Relaxed structures: In2Al2As3P

One point defect at a time was put into In2Al2As3P: P-on-Al antisite; As vacancy (site 2 of 2); P vacancy. The perfect cell has 40 atoms. Its lattice was held, and the atoms relaxed.

In2Al2As3P (Fmm2), relaxed in PBE:
{"group": "Fmm2", "cell": {"a": 8.309, "b": 8.337, "c": 11.801}, "sites": [["Al", "8d", 0.2433, 0, 0.0021], ["As", "4a", 0, 0, 0.6138], ["As", "8b", 0.25, 0.25, 0.3863], ["In", "8c", 0, 0.2447, 0.2477], ["P", "4a", 0, 0, 0.114]]}

A neutral P-on-Al antisite in In2Al2As3P (Fmm2), 40-atom cell, relaxed in PBE:
40
Lattice="-4.1685 -8.3085 -5.9005 4.1685 8.3085 -5.9005 8.337 -4.1543 -5.9005" pbc="T T T"
P 6.251 -6.142 -14.665
Al 6.254 -2.04 -14.723
P 6.242 -4.033 -13.422
P 10.421 0.004 -13.42
As 6.264 0.069 -13.395
In 4.145 -8.332 -11.836
In 4.212 -4.138 -11.838
In 8.277 -4.141 -11.844
In 4.124 -0.002 -11.832
In 8.405 -0.009 -11.82
As 4.172 -10.384 -10.181
As 4.176 -6.231 -10.221
As -0.041 -2.062 -10.191
As 4.144 -2.072 -10.19
As 8.337 -2.084 -10.187
As 4.198 2.063 -10.182
As 8.374 2.099 -10.19
Al 6.253 -6.288 -8.849
Al 2.098 -6.138 -8.838
Al 2.068 -2.112 -8.804
Al 6.243 -2.024 -8.837
Al 6.269 2.003 -8.794
Al 2.099 2.134 -8.833
P -2.09 -8.39 -7.499
As -2.078 -4.298 -7.507
As 6.253 -4.158 -7.528
P 2.085 -4.132 -7.502
As 2.081 0.017 -7.502
P 6.264 -0.021 -7.498
As 6.24 4.133 -7.495
In 0.039 -4.185 -5.934
In 4.141 -4.121 -5.937
In 4.217 0.006 -5.932
In 4.097 4.137 -5.918
As -0.01 -2.085 -4.325
As 4.167 -2.063 -4.288
As 4.168 2.068 -4.282
Al 2.068 -2.07 -2.942
Al 2.083 1.918 -2.914
In 0.028 0.023 -0.036

A neutral As vacancy (site 2 of 2) in In2Al2As3P (Fmm2), 40-atom cell, relaxed in PBE:
{"group": "C2", "cell": {"a": 18.591, "b": 11.801, "c": 13.141, "beta": 134.86}, "sites": [["Al", "4c", 0.0501, 0.6067, 0.3772], ["Al", "4c", 0.0502, 0.1002, 0.4041], ["Al", "4c", 0.1527, 0.107, 0.1987], ["Al", "4c", 0.1554, 0.5972, 0.2038], ["Al", "4c", 0.2444, 0.1023, 0.997], ["As", "2a", 0, 0.487, 0], ["As", "2a", 0, 0.9918, 0], ["As", "4c", 0.098, 0.9829, 0.7939], ["As", "4c", 0.0983, 0.2162, 0.299], ["As", "4c", 0.1023, 0.4893, 0.8032], ["As", "4c", 0.1917, 0.9754, 0.6039], ["As", "4c", 0.1941, 0.4959, 0.5934], ["As", "4c", 0.2017, 0.7177, 0.1004], ["In", "4c", 0.0461, 0.8518, 0.8968], ["In", "4c", 0.0579, 0.347, 0.911], ["In", "4c", 0.1149, 0.8161, 0.669], ["In", "4c", 0.1444, 0.3506, 0.6911], ["In", "4c", 0.2497, 0.3555, 0.4968], ["P", "2b", 0, 0.2141, 0.5], ["P", "4c", 0.1066, 0.72, 0.296], ["P", "4c", 0.2086, 0.2149, 0.1094]]}

A neutral P vacancy in In2Al2As3P (Fmm2), 40-atom cell, relaxed in PBE:
{"group": "C2", "cell": {"a": 18.591, "b": 11.801, "c": 13.141, "beta": 134.86}, "sites": [["Al", "4c", 0.0515, 0.8015, 0.895], ["Al", "4c", 0.0542, 0.2949, 0.8868], ["Al", "4c", 0.1489, 0.8067, 0.7017], ["Al", "4c", 0.1557, 0.2998, 0.6969], ["Al", "4c", 0.2481, 0.8038, 0.4944], ["As", "2a", 0, 0.9118, 0], ["As", "2b", 0, 0.1876, 0.5], ["As", "2b", 0, 0.6899, 0.5], ["As", "4c", 0.0999, 0.6839, 0.2949], ["As", "4c", 0.102, 0.1876, 0.3026], ["As", "4c", 0.104, 0.4191, 0.796], ["As", "4c", 0.1951, 0.6829, 0.1007], ["As", "4c", 0.1996, 0.189, 0.0998], ["As", "4c", 0.2127, 0.9178, 0.616], ["In", "4c", 0.0531, 0.0467, 0.4053], ["In", "4c", 0.0544, 0.5522, 0.405], ["In", "4c", 0.112, 0.5298, 0.1516], ["In", "4c", 0.1505, 0.0477, 0.2004], ["In", "4c", 0.2441, 0.0514, 0.9886], ["P", "4c", 0.097, 0.9166, 0.7957], ["P", "4c", 0.2013, 0.4169, 0.5995]]}
